Relaxed structures: ZrTaCSi

In ZrTaCSi, every Zr atom was replaced by Ti, V or Nb. Each began in the structure of ZrTaCSi, and the atoms and the lattice relaxed within its symmetry.

NbTaCSi (R3m), held on the lattice of ZrTaCSi, relaxed in PBE (GPAW):
{"group": "R3m", "cell": {"a": 3.224, "c": 20.114}, "sites": [["C", "3a", 0, 0, 0.7506], ["Nb", "3a", 0, 0, 0.0244], ["Si", "3a", 0, 0, 0.2493], ["Ta", "3a", 0, 0, 0.4758]]}
